HoNiCu5 (Pnma)

The starting structure is that of NdCu6 (Pnma), with Nd replaced by Ho, and the Cu on one of its sites replaced by Ni.

VASP relaxed the atoms and the lattice in PBE, with PBE PAW potentials (Ni_pv, Cu, Ho_3), a 520 eV cutoff, Gaussian smearing of 0.1 eV and 4×6×3 k-points along the computed cell's own vectors. The spins are collinear and spin–orbit coupling is left out, so no moment has an orbital part. An atom's moment is the part within a sphere round it, so the atoms' moments needn't add up to the cell's.

Computing times, on virtual CPUs of a shared Intel Xeon server
Method | k-points | Work | Runs | Total CPU time
PBE (VASP) | 4×6×3 | 1 cell of 28 atoms, relaxed | 4 | 8.2 h
A total includes any relaxation, mostly from another method's geometry, and further runs for band edges, spin states, other properties or references, whose cells and meshes can differ.

The 4f electrons of Ho are frozen in the core, as in Ho³⁺, so no computed moment includes theirs. By Hund's rules the free ion has 10 μB, from spin and orbit together, and a crystal's field can lower that. The PBE formation energy is against the pure elements, each relaxed by the same method, and has no fitted corrections. In a test on known compounds, such values lay typically 0.05 eV per atom from measured enthalpies, and over 0.18 in one case of ten. It doesn't show whether the crystal is stable against other compounds.

Property | Method and value
Net spin moment of the 28-atom cell, without the 4f electrons of Ho | PBE gives 0.00 μB
Formation energy | PBE gives −0.175 eV/atom
Volume | PBE gives 14.13 Å³ per atom

In PBE the state given has no atom with a moment of 0.1 μB or more, and no gap or one of under 0.1 eV. Its spins started with sizes of 1.5 μB on Ni. The crystal was first relaxed from a start with parallel spins, and two other patterns of signs were then tried at that geometry. Both ended with much the same moments as the first. An order that wasn't tried may lie lower. The relaxation kept the symmetry of the atoms and their starting spins. Any distortions of under 0.02 Å were then averaged out.

The crystal is orthorhombic (Pnma). Its 28-atom cell in fractional coordinates:
a, b, c = 7.99, 4.913, 10.078 Å; α, β, γ = 90°, 90°, 90°
Ni 0.5605 0.25 0.9059
Ni 0.0605 0.25 0.5941
Ni 0.4395 0.75 0.0941
Ni 0.9395 0.75 0.4059
Cu 0.1446 0.25 0.3585
Cu 0.6446 0.25 0.1415
Cu 0.8554 0.75 0.6415
Cu 0.3554 0.75 0.8585
Cu 0.8139 0.25 0.7455
Cu 0.3139 0.25 0.7545
Cu 0.1861 0.75 0.2545
Cu 0.6861 0.75 0.2455
Cu 0.902 0.25 0.9827
Cu 0.402 0.25 0.5173
Cu 0.098 0.75 0.0173
Cu 0.598 0.75 0.4827
Cu 0.4365 0.4935 0.3073
Cu 0.9365 0.0065 0.1927
Cu 0.5635 0.9935 0.6927
Cu 0.0635 0.5065 0.8073
Cu 0.5635 0.5065 0.6927
Cu 0.0635 0.9935 0.8073
Cu 0.4365 0.0065 0.3073
Cu 0.9365 0.4935 0.1927
Ho 0.27 0.25 0.0612
Ho 0.77 0.25 0.4388
Ho 0.73 0.75 0.9388
Ho 0.23 0.75 0.5612

Spin moments in μB, without the 4f electrons of Ho, in the same order of atoms:
PBE: 0.00 0.00 0.00 0.00 0.00 0.00 0.00 0.00 0.00 0.00 0.00 0.00 0.00 0.00 0.00 0.00 0.00 0.00 0.00 0.00 0.00 0.00 0.00 0.00 0.00 0.00 0.00 0.00